Relaxed structures from a DFT study of interstitial Zn in Dy2O3 (Ia-3)

They can include metastable forms and reference structures, such as a clean host or a free molecule. Learned potentials proposed many of the starting structures, and made any amorphous part.

A periodic cell (Dy64O96Zn, charge -2), relaxed in r2SCAN:
161
Lattice="-10.5989 -10.5989 0 -10.5989 0 -10.5989 0 -10.5989 -10.5989" pbc="T T T"
O -12.111 -12.007 -20.046
O -14.854 -14.416 -19.842
O -17.26 -16.949 -19.707
Dy -13.575 -15.878 -18.583
Dy -12.909 -10.607 -18.569
Dy -10.619 -7.975 -18.255
Dy -15.876 -13.272 -18.233
O -17.25 -14.884 -17.412
O -14.518 -11.666 -17.398
O -9.241 -9.552 -17.406
O -16.966 -19.699 -17.272
O -14.829 -17.417 -17.265
O -11.63 -12.104 -17.249
O -19.721 -17.276 -16.959
O -12.094 -9.228 -16.959
O -14.39 -14.539 -16.949
Dy -13.234 -18.269 -15.866
Dy -15.875 -15.917 -15.908
Dy -18.536 -13.63 -15.899
Dy -13.243 -12.915 -15.91
Dy -15.898 -10.626 -15.889
Dy -10.61 -10.603 -15.914
Dy -5.333 -10.584 -15.895
Dy -7.977 -8.289 -15.909
O -17.407 -17.273 -14.863
O -12.092 -14.524 -14.852
O -9.114 -11.977 -14.856
O -14.376 -9.239 -14.86
O -14.515 -19.808 -14.845
O -11.657 -17.377 -14.531
O -16.918 -14.421 -14.525
O -14.832 -12.113 -14.522
O -9.577 -9.104 -14.536
O -11.637 -6.796 -14.543
O -14.529 -16.95 -14.391
O -19.812 -14.893 -14.417
O -9.231 -14.859 -14.397
O -11.968 -11.644 -14.406
O -6.718 -9.56 -14.403
Dy -15.933 -18.54 -13.6
Dy -10.608 -13.256 -13.597
Dy -13.582 -10.608 -13.253
Dy -12.882 -5.318 -13.254
Dy -18.208 -15.894 -13.247
Dy -12.902 -15.908 -13.249
Dy -8.327 -10.604 -13.25
Dy -3.285 -10.675 -13.065
Dy -10.568 -18.59 -12.966
Dy -5.374 -13.286 -12.863
Dy -15.894 -13.246 -12.906
Dy -10.602 -7.956 -12.906
O -12.185 -19.972 -12.185
O -9.228 -16.949 -12.099
O -14.511 -14.852 -12.085
O -17.222 -11.638 -12.097
O -6.762 -11.648 -12.086
O -11.963 -9.581 -12.094
O -9.214 -6.378 -12.1
O -11.641 -14.397 -11.969
O -9.595 -12.101 -11.961
O -14.837 -9.104 -11.978
O -6.35 -6.783 -11.965
O -11.545 -4.018 -12.014
O -19.919 -12.301 -11.932
O -4.403 -9.095 -11.907
O -12.103 -17.238 -11.63
O -6.826 -14.553 -11.63
O -17.357 -14.55 -11.643
O -14.38 -11.971 -11.64
O -9.108 -9.232 -11.637
O -12.096 -6.73 -11.65
O -4.107 -12.049 -11.483
Dy -13.128 -2.879 -10.78
Dy -7.963 -18.23 -10.615
Dy -15.883 -15.906 -10.606
Dy -10.605 -15.92 -10.613
Dy -13.246 -13.59 -10.598
Dy -7.992 -12.923 -10.589
Dy -15.903 -10.593 -10.614
Dy -10.602 -10.598 -10.583
Dy -13.247 -8.306 -10.6
Dy -2.666 -8.274 -10.6
Dy -7.946 -7.606 -10.596
Dy -15.864 -5.294 -10.595
Dy -10.593 -5.338 -10.581
Dy -18.475 -12.953 -10.547
Dy -5.411 -10.595 -10.535
O -17.383 -9.222 -9.552
O -14.395 -6.684 -9.559
O -9.123 -14.535 -9.545
O -12.102 -11.969 -9.532
O -6.852 -9.209 -9.498
O -3.798 -6.656 -9.534
O -9.085 -3.96 -9.537
O -1.075 -9.133 -9.28
O -9.552 -17.398 -9.235
O -14.858 -14.392 -9.219
O -16.889 -12.055 -9.194
O -6.41 -12.121 -9.205
O -11.635 -9.095 -9.234
O -9.515 -6.812 -9.223
O -11.976 -14.855 -9.102
O -9.247 -11.655 -9.078
O -14.518 -9.554 -9.093
O -3.956 -9.555 -9.093
O -6.655 -6.339 -9.103
O -11.958 -4.258 -9.144
O -9.235 -1.076 -9.13
Dy -10.61 -13.263 -8.279
Dy -15.894 -7.95 -8.287
Dy -5.292 -7.947 -8.285
Dy -10.596 -2.65 -8.296
Dy -8.29 -15.915 -7.96
Dy -18.239 -10.599 -7.985
Dy -12.902 -10.581 -7.935
Dy -7.595 -10.619 -7.926
Dy -8.266 -5.288 -7.949
Dy -2.991 -5.29 -7.946
Dy -10.59 -7.91 -7.622
Dy -5.292 -2.627 -7.596
O -9.162 -9.464 -6.879
O -14.529 -11.624 -6.773
O -1.377 -6.353 -6.813
O -11.968 -6.328 -6.795
O -6.648 -4.244 -6.792
O -9.55 -14.419 -6.685
O -6.266 -9.151 -6.693
O -4.263 -6.774 -6.668
O -9.545 -3.798 -6.664
O -11.631 -12.086 -6.641
O -12.05 -9.201 -6.401
O -9.084 -6.626 -6.363
O -6.821 -1.369 -6.357
O -6.772 -12.002 -6.345
O -3.778 -3.894 -6.338
Dy -10.431 -10.554 -5.417
Dy -7.849 -8.211 -5.359
Dy -10.6 -15.878 -5.299
Dy -13.258 -12.875 -5.301
Dy -2.647 -7.613 -5.313
Dy -10.602 -5.31 -5.303
Dy -5.269 -5.268 -5.275
Dy -7.958 -2.992 -5.302
O -9.036 -11.987 -4.374
O -6.745 -6.636 -4.263
O -1.502 -3.87 -4.256
O -9.383 -8.863 -4.056
O -6.371 -3.809 -3.927
O -4.287 -1.522 -3.895
O -6.637 -9.544 -3.82
O -3.91 -6.361 -3.823
Zn -11.353 -10.673 -2.981
Dy -5.29 -7.963 -2.997
Dy -10.592 -13.234 -2.87
Dy -8.358 -10.604 -2.672
Dy -7.615 -5.327 -2.65
O -1.552 -1.43 -1.634
O -3.92 -4.264 -1.542
O -6.342 -6.811 -1.382
O -9.104 -9.241 -1.016
Dy -0.122 -0.191 -0.237

A periodic cell (Dy64O96Zn, charge -1, atomic moments summing to 0.7 μB), relaxed in r2SCAN:
161
Lattice="-10.5989 -10.5989 0 -10.5989 0 -10.5989 0 -10.5989 -10.5989" pbc="T T T"
O -12.109 -12 -20.054
O -14.85 -14.412 -19.846
O -17.267 -16.953 -19.713
Dy -13.574 -15.877 -18.588
Dy -12.913 -10.604 -18.564
Dy -10.614 -7.974 -18.255
Dy -15.874 -13.271 -18.236
O -17.25 -14.88 -17.411
O -14.52 -11.661 -17.4
O -9.24 -9.55 -17.408
O -16.965 -19.702 -17.276
O -14.83 -17.418 -17.269
O -11.632 -12.1 -17.249
O -19.717 -17.276 -16.962
O -14.389 -14.536 -16.954
O -12.093 -9.223 -16.965
Dy -13.232 -18.26 -15.874
Dy -15.87 -15.912 -15.91
Dy -10.605 -15.891 -15.907
Dy -18.529 -13.625 -15.902
Dy -13.244 -12.911 -15.907
Dy -15.887 -10.618 -15.893
Dy -10.608 -10.601 -15.912
Dy -5.331 -10.581 -15.899
Dy -7.975 -8.291 -15.907
O -17.397 -17.277 -14.866
O -12.094 -14.516 -14.851
O -9.112 -11.972 -14.853
O -14.374 -9.233 -14.858
O -14.495 -19.816 -14.841
O -11.648 -17.369 -14.538
O -16.918 -14.421 -14.526
O -14.833 -12.106 -14.523
O -9.574 -9.099 -14.534
O -11.638 -6.787 -14.541
O -14.523 -16.951 -14.397
O -19.803 -14.903 -14.414
O -9.229 -14.855 -14.398
O -11.967 -11.638 -14.406
O -6.707 -9.562 -14.402
Dy -15.927 -18.536 -13.603
Dy -10.607 -13.249 -13.595
Dy -12.906 -15.895 -13.255
Dy -13.58 -10.605 -13.252
Dy -18.196 -15.905 -13.245
Dy -8.323 -10.601 -13.246
Dy -12.885 -5.324 -13.245
Dy -3.29 -10.666 -13.052
Dy -10.564 -18.526 -12.962
Dy -5.371 -13.284 -12.862
Dy -15.886 -13.247 -12.91
Dy -10.599 -7.954 -12.902
O -12.115 -19.979 -12.21
O -9.223 -16.935 -12.099
O -14.51 -14.85 -12.086
O -17.217 -11.632 -12.106
O -6.756 -11.643 -12.082
O -11.962 -9.58 -12.09
O -9.211 -6.374 -12.094
O -11.641 -14.392 -11.968
O -19.937 -12.235 -11.963
O -9.594 -12.097 -11.956
O -14.839 -9.105 -11.975
O -6.339 -6.786 -11.963
O -11.539 -4.023 -12.001
O -4.373 -9.096 -11.908
O -12.095 -17.233 -11.64
O -17.361 -14.54 -11.647
O -6.824 -14.542 -11.629
O -14.38 -11.969 -11.639
O -9.106 -9.229 -11.634
O -12.098 -6.731 -11.647
O -4.094 -12.036 -11.489
Dy -13.131 -2.883 -10.777
Dy -7.965 -18.235 -10.616
Dy -15.885 -15.898 -10.605
Dy -10.602 -15.907 -10.608
Dy -13.246 -13.585 -10.597
Dy -18.487 -12.94 -10.564
Dy -7.993 -12.915 -10.588
Dy -15.896 -10.595 -10.612
Dy -10.6 -10.592 -10.579
Dy -13.248 -8.305 -10.599
Dy -2.656 -8.265 -10.603
Dy -7.942 -7.606 -10.595
Dy -10.596 -5.35 -10.568
Dy -15.868 -5.293 -10.595
Dy -5.407 -10.592 -10.527
O -17.392 -9.228 -9.561
O -14.4 -6.682 -9.561
O -9.124 -14.528 -9.543
O -12.101 -11.968 -9.521
O -6.842 -9.204 -9.497
O -3.787 -6.655 -9.543
O -9.086 -3.951 -9.543
O -1.066 -9.137 -9.294
O -9.552 -17.398 -9.24
O -14.854 -14.392 -9.218
O -16.906 -12.064 -9.205
O -6.407 -12.117 -9.207
O -11.641 -9.093 -9.228
O -9.508 -6.811 -9.215
O -11.975 -14.853 -9.103
O -9.248 -11.65 -9.064
O -14.523 -9.556 -9.089
O -3.948 -9.544 -9.097
O -6.649 -6.334 -9.102
O -11.955 -4.252 -9.138
O -9.249 -1.062 -9.149
Dy -10.608 -13.267 -8.279
Dy -15.897 -7.948 -8.292
Dy -5.287 -7.941 -8.282
Dy -10.596 -2.649 -8.291
Dy -8.288 -15.912 -7.963
Dy -18.243 -10.598 -7.985
Dy -2.989 -5.29 -7.95
Dy -12.909 -10.58 -7.939
Dy -7.584 -10.614 -7.933
Dy -8.263 -5.284 -7.949
Dy -10.592 -7.904 -7.622
Dy -5.3 -2.628 -7.605
O -9.149 -9.453 -6.883
O -14.528 -11.632 -6.774
O -11.967 -6.329 -6.799
O -1.373 -6.347 -6.814
O -6.646 -4.243 -6.79
O -9.547 -14.414 -6.68
O -6.276 -9.132 -6.681
O -4.257 -6.767 -6.669
O -9.541 -3.793 -6.666
O -11.635 -12.095 -6.622
O -12.039 -9.217 -6.387
O -9.087 -6.625 -6.353
O -6.818 -1.366 -6.361
O -6.775 -11.992 -6.339
O -3.777 -3.892 -6.333
Dy -10.401 -10.576 -5.489
Dy -10.594 -15.885 -5.308
Dy -13.282 -12.904 -5.309
Dy -7.866 -8.219 -5.339
Dy -2.644 -7.609 -5.312
Dy -5.277 -5.275 -5.275
Dy -7.957 -2.985 -5.3
O -9.051 -11.989 -4.346
O -6.751 -6.639 -4.258
O -1.482 -3.849 -4.237
O -9.412 -8.945 -4.031
O -6.365 -3.802 -3.928
O -4.261 -1.515 -3.889
O -6.632 -9.542 -3.815
O -3.91 -6.355 -3.821
Zn -11.389 -10.689 -3.028
Dy -5.282 -7.955 -2.993
Dy -10.561 -13.3 -2.853
Dy -8.308 -10.602 -2.682
Dy -7.609 -5.313 -2.649
O -1.529 -1.425 -1.665
O -3.917 -4.257 -1.538
O -6.35 -6.811 -1.382
O -9.134 -9.247 -1.062
Dy -0.126 -0.177 -0.184

A periodic cell (Dy64O96Zn, charge +1, atomic moments summing to 0.8 μB), relaxed in r2SCAN:
161
Lattice="-10.5989 -10.5989 0 -10.5989 0 -10.5989 0 -10.5989 -10.5989" pbc="T T T"
O -12.099 -11.966 -20.166
O -14.862 -14.41 -19.825
O -17.266 -16.95 -19.702
Dy -12.936 -10.599 -18.581
Dy -13.599 -15.9 -18.55
Dy -15.906 -13.256 -18.204
Dy -10.615 -7.933 -18.226
O -17.278 -14.858 -17.393
O -14.541 -11.646 -17.401
O -9.216 -9.538 -17.431
O -16.972 -19.682 -17.256
O -14.857 -17.397 -17.274
O -11.684 -12.143 -17.313
O -12.083 -9.253 -16.969
O -19.718 -17.287 -16.926
O -14.413 -14.536 -16.938
Dy -10.546 -10.682 -16.116
Dy -13.254 -18.211 -15.907
Dy -15.914 -15.914 -15.906
Dy -18.556 -13.588 -15.901
Dy -13.289 -12.917 -15.919
Dy -7.976 -8.311 -15.886
O -14.418 -19.823 -14.862
O -17.421 -17.286 -14.86
O -9.1 -11.992 -14.87
O -14.46 -9.211 -14.884
O -12.085 -14.495 -14.848
O -11.654 -17.383 -14.539
O -16.948 -14.41 -14.532
O -14.904 -12.094 -14.539
O -12.06 -11.555 -14.503
O -9.728 -9.197 -14.503
O -11.634 -6.761 -14.522
O -14.539 -16.945 -14.407
O -19.832 -14.852 -14.402
O -9.22 -14.879 -14.416
O -6.706 -9.555 -14.405
Dy -15.905 -18.547 -13.595
Dy -10.547 -13.331 -13.569
Dy -18.194 -15.879 -13.255
Dy -12.916 -15.899 -13.257
Dy -13.793 -10.588 -13.267
Dy -2.99 -10.593 -13.257
Zn -10.945 -10.514 -13.333
Dy -12.917 -5.27 -13.257
Dy -8.208 -10.674 -13.207
Dy -10.602 -18.54 -12.918
Dy -15.924 -13.264 -12.901
Dy -5.275 -13.26 -12.915
Dy -10.576 -7.776 -12.884
O -12.07 -9.427 -12.212
O -11.973 -20.142 -12.106
O -9.227 -16.937 -12.097
O -14.528 -14.849 -12.101
O -6.618 -11.672 -12.074
O -17.282 -11.638 -12.1
O -9.204 -6.286 -12.071
O -11.645 -14.415 -11.977
O -20.159 -12.088 -11.974
O -14.905 -9.099 -11.976
O -4.256 -9.096 -11.98
O -6.343 -6.785 -11.978
O -11.646 -3.788 -11.971
O -9.399 -12.281 -11.903
O -12.097 -17.264 -11.655
O -3.785 -11.968 -11.653
O -9.093 -9.227 -11.656
O -6.761 -14.553 -11.649
O -17.397 -14.517 -11.642
O -14.442 -11.975 -11.638
O -12.089 -6.639 -11.634
Dy -10.606 -21.187 -10.609
Dy -7.953 -18.206 -10.606
Dy -15.894 -15.891 -10.6
Dy -10.595 -15.903 -10.599
Dy -13.246 -13.586 -10.611
Dy -18.558 -12.899 -10.606
Dy -15.925 -10.6 -10.585
Dy -5.28 -10.595 -10.596
Dy -13.27 -8.279 -10.603
Dy -2.651 -8.278 -10.614
Dy -7.933 -7.598 -10.594
Dy -15.89 -5.316 -10.603
Dy -10.601 -5.265 -10.579
Dy -13.255 -2.987 -10.6
Dy -7.872 -12.984 -10.542
Dy -10.515 -10.642 -10.53
O -12.07 -11.97 -9.576
O -17.399 -9.225 -9.55
O -6.791 -9.22 -9.565
O -14.396 -6.682 -9.554
O -3.805 -6.663 -9.559
O -9.101 -3.919 -9.554
O -9.091 -14.557 -9.525
O -11.633 -9.115 -9.277
O -9.555 -17.402 -9.23
O -14.848 -14.392 -9.233
O -16.954 -12.096 -9.229
O -6.303 -12.068 -9.202
O -1.057 -9.098 -9.238
O -9.554 -6.789 -9.236
O -11.973 -14.852 -9.11
O -9.208 -11.664 -9.082
O -14.527 -9.549 -9.115
O -3.93 -9.537 -9.107
O -6.671 -6.339 -9.107
O -11.98 -4.252 -9.102
O -9.235 -1.034 -9.098
Dy -10.595 -13.27 -8.287
Dy -15.905 -7.949 -8.286
Dy -5.297 -7.937 -8.295
Dy -10.602 -2.66 -8.317
Dy -18.195 -10.602 -7.967
Dy -12.908 -10.602 -7.967
Dy -7.599 -10.588 -7.953
Dy -8.29 -5.298 -7.953
Dy -2.992 -5.296 -7.954
Dy -8.287 -15.922 -7.935
Dy -10.607 -7.946 -7.628
Dy -5.299 -2.653 -7.615
O -14.534 -11.633 -6.81
O -9.235 -9.544 -6.816
O -11.979 -6.345 -6.808
O -1.377 -6.347 -6.796
O -6.666 -4.26 -6.804
O -9.554 -14.407 -6.669
O -11.649 -12.096 -6.689
O -6.36 -9.09 -6.685
O -4.241 -6.803 -6.671
O -9.555 -3.794 -6.68
O -6.813 -11.972 -6.353
O -12.105 -9.226 -6.372
O -9.118 -6.666 -6.359
O -3.804 -3.922 -6.353
O -6.801 -1.37 -6.35
Dy -10.608 -15.878 -5.31
Dy -13.252 -12.896 -5.31
Dy -15.899 -10.597 -5.309
Dy -10.602 -10.597 -5.316
Dy -5.339 -10.589 -5.334
Dy -7.969 -8.282 -5.311
Dy -2.641 -7.619 -5.3
Dy -10.612 -5.299 -5.323
Dy -5.289 -5.3 -5.309
Dy -7.933 -3.01 -5.313
O -9.111 -11.968 -4.263
O -6.801 -6.666 -4.269
O -1.505 -3.912 -4.259
O -9.567 -9.098 -3.942
O -6.337 -3.807 -3.931
O -4.26 -1.489 -3.939
O -11.974 -11.633 -3.819
O -6.69 -9.549 -3.818
O -3.919 -6.344 -3.811
Dy -10.605 -13.236 -2.996
Dy -5.331 -7.927 -3.016
Dy -8.301 -10.592 -2.659
Dy -7.599 -5.304 -2.65
O -3.92 -4.258 -1.492
O -6.35 -6.798 -1.378
O -9.107 -9.22 -1.054

A periodic cell (Dy32O48Zn, charge +2), relaxed in r2SCAN:
81
Lattice="0 0 -10.5989 0 10.5989 0 10.5989 0 0" pbc="T T T"
O 3.851 1.362 -9.611
O 6.816 3.918 -9.584
O 9.106 9.226 -9.564
O 1.642 6.704 -9.433
O 6.404 6.798 -9.263
O 9.568 1.499 -9.237
O 1.079 3.786 -9.25
O 4.137 8.964 -9.217
O 6.69 1.017 -9.139
O 3.962 4.216 -9.119
O 9.255 6.307 -9.148
O 1.412 9.433 -9.004
Dy 5.353 2.64 -8.32
Dy 10.465 7.933 -8.288
Dy 8.306 0.022 -7.957
Dy 2.99 0.154 -7.981
Dy 2.351 5.142 -7.957
Dy 7.638 5.271 -7.982
Zn 2.678 7.947 -7.977
Dy 10.587 2.657 -7.618
Dy 5.48 7.958 -7.649
O 3.92 6.474 -6.941
O 1.38 1.081 -6.822
O 9.252 4.28 -6.801
O 6.687 9.589 -6.792
O 4.263 1.514 -6.69
O 6.373 3.799 -6.703
O 1.186 6.914 -6.709
O 9.539 9.095 -6.68
O 3.702 9.206 -6.486
O 9.127 1.378 -6.354
O 6.835 6.668 -6.376
O 1.491 3.932 -6.328
Dy 5.31 0.022 -5.308
Dy 2.656 2.315 -5.294
Dy 7.975 2.995 -5.317
Dy 0.012 5.311 -5.299
Dy 5.346 5.284 -5.327
Dy 7.964 8.3 -5.288
Dy 0.021 10.596 -5.32
Dy 2.685 7.628 -5.169
O 6.794 1.369 -4.291
O 3.839 3.93 -4.303
O 9.12 6.682 -4.267
O 1.523 9.237 -4.238
O 4.312 6.768 -3.954
O 6.338 9.114 -3.954
O 1.056 1.491 -3.94
O 9.592 3.825 -3.95
O 3.938 1.052 -3.82
O 6.692 4.272 -3.847
O 1.391 6.355 -3.804
O 9.241 9.563 -3.827
Dy 5.322 2.652 -3.019
Dy 10.595 7.962 -3.005
Dy 2.32 0.031 -2.663
Dy 7.624 0 -2.676
Dy 3.022 5.265 -2.679
Dy 8.32 5.296 -2.67
Dy 0.02 2.643 -2.324
Dy 5.347 7.935 -2.337
O 9.25 1.028 -1.494
O 1.403 4.245 -1.518
O 6.701 6.332 -1.516
O 3.953 9.539 -1.533
O 6.346 1.471 -1.388
O 4.286 3.803 -1.401
O 9.604 6.78 -1.389
O 1.03 9.127 -1.387
O 3.819 6.656 -1.103
O 6.822 9.216 -1.076
O 1.506 1.366 -1.039
O 9.149 3.93 -1.047
Dy 2.656 8.263 -0.178
Dy 7.979 7.597 -0.055
Dy 0.001 0.011 -0.008
Dy 7.97 2.3 -0.022
Dy 2.686 2.98 -0.047
Dy 0.027 5.271 -0.035
Dy 5.322 5.298 -0.022
Dy 5.336 10.594 -0.048

A periodic cell (Dy32O48Zn), relaxed in r2SCAN:
81
Lattice="0 0 -10.5989 0 10.5989 0 10.5989 0 0" pbc="T T T"
Dy 5.365 0.001 -10.585
Dy 5.283 5.288 -10.594
Dy 7.889 7.546 -10.596
Dy 2.649 3.036 -10.498
O 4.025 1.433 -9.643
O 6.814 3.939 -9.565
O 1.503 6.759 -9.536
O 9.004 9.15 -9.532
Zn 1.128 1.157 -9.418
O 9.624 1.361 -9.346
O 0.983 4.017 -9.184
O 6.309 6.784 -9.215
O 4.237 9.145 -9.202
O 1.261 9.622 -9.237
O 6.757 1.067 -9.098
O 3.919 4.276 -9.086
O 9.223 6.356 -9.103
Dy 5.348 2.667 -8.306
Dy 10.587 7.964 -8.285
Dy 8.328 0.007 -7.941
Dy 3.05 0.101 -7.947
Dy 2.3 5.349 -7.937
Dy 7.615 5.311 -7.941
Dy 5.293 7.969 -7.6
Dy 0.1 2.671 -7.538
O 9.233 4.278 -6.791
O 3.936 6.367 -6.779
O 6.684 9.57 -6.806
O 4.276 1.517 -6.686
O 6.368 3.828 -6.668
O 1.044 6.817 -6.662
O 1.425 0.978 -6.588
O 9.567 9.122 -6.644
O 9.147 1.405 -6.362
O 1.52 3.926 -6.323
O 6.793 6.688 -6.344
O 3.807 9.236 -6.333
Dy 5.293 0.005 -5.32
Dy 2.673 2.3 -5.256
Dy 7.963 3.006 -5.312
Dy 0.003 5.295 -5.309
Dy 5.304 5.305 -5.301
Dy 2.665 7.62 -5.289
Dy 7.945 8.292 -5.311
Dy 10.597 0.02 -5.244
O 6.782 1.387 -4.297
O 9.095 6.651 -4.285
O 3.827 3.938 -4.238
O 1.501 9.223 -4.245
O 6.319 9.095 -3.959
O 1.073 1.51 -3.851
O 9.571 3.8 -3.92
O 4.262 6.794 -3.917
O 3.944 1.042 -3.789
O 6.69 4.261 -3.811
O 1.388 6.309 -3.821
O 9.212 9.527 -3.755
Dy 0.01 7.892 -3.061
Dy 5.309 2.666 -2.987
Dy 7.543 0.006 -2.713
Dy 8.294 5.297 -2.655
Dy 3.006 5.291 -2.634
Dy 2.321 10.588 -2.639
Dy 0.01 2.664 -2.277
Dy 5.296 7.946 -2.311
O 9.147 1.074 -1.605
O 1.402 4.237 -1.464
O 6.65 6.319 -1.51
O 1.075 9 -1.454
O 3.96 9.568 -1.483
O 6.361 1.503 -1.383
O 4.276 3.813 -1.371
O 9.526 6.85 -1.393
O 6.852 9.209 -1.084
O 1.362 1.253 -0.992
O 9.117 3.958 -1.034
O 3.802 6.684 -1.032
Dy 10.259 10.258 -0.355
Dy 7.968 2.317 -0.017
Dy 0.019 5.36 -0.005
Dy 2.668 8.326 0

A periodic cell (Dy64O96Zn), relaxed in r2SCAN:
161
Lattice="-10.5989 -10.5989 0 -10.5989 0 -10.5989 0 -10.5989 -10.5989" pbc="T T T"
O -12.202 -12.068 -20.143
Zn -20.08 -20.066 -20.042
O -14.886 -14.435 -19.815
O -17.289 -16.934 -19.688
Dy -12.885 -10.607 -18.551
Dy -13.584 -15.903 -18.535
Dy -15.889 -13.242 -18.196
Dy -10.509 -7.942 -18.147
O -17.257 -14.84 -17.378
O -14.512 -11.636 -17.393
O -16.928 -19.69 -17.289
O -14.837 -17.379 -17.26
O -11.637 -12.092 -17.264
O -9.174 -9.628 -17.203
O -12.066 -9.213 -16.976
O -19.688 -17.287 -16.927
O -14.392 -14.52 -16.942
Dy -13.239 -18.196 -15.891
Dy -15.886 -15.889 -15.889
Dy -18.531 -13.586 -15.902
Dy -13.243 -12.909 -15.89
Dy -15.888 -10.596 -15.898
Dy -10.598 -10.601 -15.857
Dy -7.937 -8.306 -15.857
O -14.432 -19.815 -14.887
O -12.088 -14.53 -14.855
O -14.387 -9.229 -14.864
O -17.376 -17.26 -14.839
O -9.1 -11.979 -14.822
O -11.633 -17.393 -14.516
O -16.939 -14.395 -14.52
O -14.852 -12.091 -14.531
O -9.547 -9.1 -14.473
O -11.64 -6.805 -14.527
O -14.517 -16.942 -14.395
O -19.812 -14.887 -14.433
O -9.226 -14.866 -14.389
O -11.974 -11.666 -14.38
O -6.662 -9.555 -14.394
Dy -15.899 -18.534 -13.586
Dy -10.596 -13.251 -13.578
Dy -13.575 -10.599 -13.25
Dy -3.074 -10.602 -13.313
Dy -12.914 -5.315 -13.262
Dy -18.192 -15.891 -13.241
Dy -12.907 -15.891 -13.245
Dy -8.283 -10.599 -13.231
Dy -10.603 -18.552 -12.889
Dy -5.314 -13.265 -12.915
Dy -15.886 -13.246 -12.909
Dy -10.588 -7.941 -12.891
O -12.068 -20.142 -12.206
O -9.215 -16.978 -12.067
O -14.527 -14.855 -12.091
O -20.137 -12.208 -12.069
O -17.261 -11.641 -12.092
O -6.65 -11.645 -12.092
O -11.957 -9.547 -12.09
O -9.215 -6.332 -12.089
O -11.663 -14.381 -11.977
O -9.544 -12.09 -11.959
O -14.82 -9.104 -11.979
O -4.273 -9.106 -11.972
O -6.341 -6.789 -11.965
O -11.657 -3.776 -11.987
O -14.377 -11.978 -11.665
O -3.775 -11.988 -11.659
O -12.09 -17.265 -11.64
O -17.389 -14.515 -11.635
O -6.804 -14.529 -11.641
O -9.09 -9.222 -11.624
O -12.09 -6.652 -11.644
Dy -15.894 -15.892 -10.596
Dy -10.598 -15.858 -10.6
Dy -13.248 -13.579 -10.598
Dy -18.547 -12.89 -10.606
Dy -7.94 -12.892 -10.59
Dy -15.854 -10.601 -10.6
Dy -10.59 -10.592 -10.591
Dy -5.284 -10.607 -10.59
Dy -13.229 -8.285 -10.598
Dy -2.652 -8.29 -10.618
Dy -7.94 -7.601 -10.591
Dy -10.588 -5.286 -10.606
Dy -13.312 -3.075 -10.6
Dy -7.955 -18.168 -10.506
O -17.201 -9.176 -9.629
O -6.777 -9.227 -9.555
O -14.392 -6.665 -9.556
O -3.792 -6.669 -9.559
O -9.098 -14.474 -9.549
O -12.088 -11.96 -9.546
O -9.102 -3.907 -9.546
O -1.008 -9.251 -9.36
O -9.628 -17.204 -9.173
O -14.862 -14.39 -9.228
O -16.974 -12.069 -9.215
O -6.33 -12.089 -9.218
O -11.622 -9.093 -9.221
O -9.552 -6.78 -9.227
O -9.357 -1.015 -9.247
O -11.977 -14.823 -9.102
O -9.219 -11.624 -9.093
O -14.471 -9.551 -9.1
O -3.903 -9.546 -9.104
O -6.665 -6.34 -9.093
O -11.971 -4.276 -9.107
Dy -10.596 -13.232 -8.284
Dy -15.855 -7.941 -8.305
Dy -5.288 -7.946 -8.294
Dy -10.615 -2.656 -8.289
Dy -18.154 -10.51 -7.952
Dy -2.985 -5.291 -7.951
Dy -8.303 -15.858 -7.94
Dy -12.889 -10.591 -7.941
Dy -7.599 -10.591 -7.943
Dy -8.291 -5.291 -7.945
Dy -10.588 -7.943 -7.601
Dy -5.317 -2.643 -7.607
O -14.526 -11.642 -6.805
O -9.225 -9.555 -6.78
O -11.963 -6.344 -6.789
O -1.374 -6.329 -6.801
O -6.675 -4.253 -6.79
O -9.553 -14.393 -6.663
O -11.642 -12.093 -6.651
O -6.337 -9.094 -6.668
O -4.251 -6.791 -6.676
O -9.558 -3.796 -6.669
O -3.813 -3.923 -6.351
O -6.786 -11.965 -6.344
O -12.087 -9.218 -6.332
O -9.091 -6.669 -6.34
O -6.803 -1.376 -6.333
Dy -13.262 -12.916 -5.315
Dy -10.604 -10.591 -5.286
Dy -7.943 -8.294 -5.29
Dy -2.642 -7.607 -5.317
Dy -10.593 -5.299 -5.292
Dy -5.3 -5.301 -5.3
Dy -0.005 -5.317 -5.32
Dy -7.95 -2.987 -5.292
Dy -5.321 -0.008 -5.32
O -9.104 -11.972 -4.276
O -6.789 -6.678 -4.252
O -1.511 -3.954 -4.284
O -4.284 -1.513 -3.955
O -9.543 -9.104 -3.908
O -6.351 -3.816 -3.922
O -11.985 -11.658 -3.775
O -6.666 -9.56 -3.796
O -3.922 -6.353 -3.814
Dy -10.599 -13.314 -3.076
Dy -5.291 -7.953 -2.984
Dy -8.285 -10.617 -2.655
Dy -7.607 -5.321 -2.64
O -3.954 -4.286 -1.511
O -6.333 -6.808 -1.374
O -9.248 -9.362 -1.018
Dy -0.354 -0.36 -0.365
Dy -5.321 -5.326 -0.006
